Computed properties of Li2CaMgAsPO8 (P3)

This crystal was built from Li2BaMgP2O8 (P-3) by replacing 50% of the P by As in an ordered pattern, then replacing Ba by Ca.

How was it computed?
VASP relaxed the cell in PBEsol, with PBE PAW potentials (Li_sv, O, Mg, P, Ca_sv, As), a 520 eV cutoff, Gaussian smearing of 0.02 eV. A copy was also relaxed with the machine-learned potential MACE-MPA-0.

Computing times, on virtual CPUs of a shared server
Method | k-points | One run
PBEsol (VASP) | 6×6×4 | 2.5 min on 2 CPUs
MACE-MPA-0 | n/a | under 1 s on 1 CPU
One run is the wall time to compute the 14-atom cell from scratch, at fixed geometry with those k-points, plus any analysis of its bands, orbitals and charges, which differs between methods.

The formation energy's elemental references include orthorhombic P.

What does the calculation predict?
Method | Band gap (eV) | Formation energy (eV/atom) | Volume per atom (Å³) | Harmonic-mean electron mass (m_e)
PBEsol | 4.33 | −2.395 | 10.87 | 0.578
MACE-MPA-0 | n/a | −2.453 | 11.31 | n/a

In PBEsol the gap is nearly direct; the valence edge is mainly O p.

What is known of its stability?
At 0 K, MACE-MPA-0 finds it unstable, with imaginary vibration at the zone centre (down to 103i cm⁻¹).

Where are the atoms?
Trigonal, P3 (No. 143), with a = 5.050 Å, c = 6.893 Å
Li 1c (2/3, 1/3, 0.226), 1b (1/3, 2/3, 0.762)
O 1c (2/3, 1/3, 0.494), 1b (1/3, 2/3, 0.489), 3d (0.3247, 0.2894, 0.813), 3d (0.0720, 0.3507, 0.195)
Mg 1a (0, 0, 0.007)
As 1c (2/3, 1/3, 0.738)
P 1b (1/3, 2/3, 0.267)
Ca 1a (0, 0, 0.493)

Li has 4 O at 1.84 to 2.02 Å; Mg has 6 O at 2.05 to 2.08 Å; As has 4 O at 1.69 to 1.71 Å.